Na2SnZrSe4 (P2/m)

The starting structure is a calculated one from the Alexandria database (agm004819817).

The geometry is from r2SCAN (our DFT code, 500 eV cutoff) under symmetry constraints. Values from the hybrid HSE06 (VASP) and PBEsol (our DFT code) follow a separate relaxation.

Computing times, on virtual CPUs of a shared AMD EPYC server
Method | k-points | One run
r2SCAN (our DFT code) | 4×6×4 | 52 s on 1 CPU
r2SCAN (GPAW) | 4×6×4 | not given
PBEsol (our DFT code) | 4×6×4 | 36 s on 1 CPU
mBJ (VASP) | 4×6×4 | not given
OFR2 (VASP) | 4×6×4 | not given
r2SCAN0 (VASP) | 2×4×2 | not given
HSE06 (VASP) | 3×4×3 | not given
One run is the wall time to compute the 8-atom cell from scratch, at fixed geometry with those k-points, plus any analysis of its bands, orbitals and charges, which differs between methods. Semilocal runs correct the energies, forces and stresses of HSE06 (VASP) for a coarse k-mesh, and a single run's time leaves them out.

The HSE06 k-mesh is coarse, which can put its gap about 0.1 eV off.

data_Na2SnZrSe4
_symmetry_space_group_name_H-M 'P2/m'
_symmetry_Int_Tables_number 10
_cell_length_a 7.191
_cell_length_b 4.031
_cell_length_c 7.243
_cell_angle_alpha 90
_cell_angle_beta 108.26
_cell_angle_gamma 90
loop_
_atom_site_label
_atom_site_fract_x
_atom_site_fract_y
_atom_site_fract_z
Na1 0 0 0
Na2 0 0.5 0.5
Se1 0.7213 0 0.2246
Se2 0.2718 0.5 0.2319
Zr1 0.5 0.5 0
Sn1 0.5 0 0.5

Na has 6 Se at 2.94 to 3.16 Å; Zr has 6 Se at 2.69 to 2.76 Å; Sn has 6 Se at 2.92 Å.

Property | Method and value
Band gap (eV) | r2SCAN gives 0.00, HSE06 gives 0.21, PBEsol gives 0.00
Formation energy (eV/atom) | r2SCAN gives −1.245, HSE06 gives −1.191, PBEsol gives −1.073
Volume per atom (Å³) | r2SCAN gives 24.92, HSE06 gives 24.98, PBEsol gives 24.26
Bulk modulus (GPa) | PBEsol gives 39
Shear modulus (GPa) | PBEsol gives 25
Debye temperature from elasticity (K) | PBEsol gives 258

It has no band gap in r2SCAN. r2SCAN0 typically makes a semiconductor's gap 0.7 eV too wide. The hybrid r2SCAN0 in the program VASP disagrees on the band gap, giving 0.95 eV.

At 0 K, r2SCAN finds no imaginary vibration at the zone centre.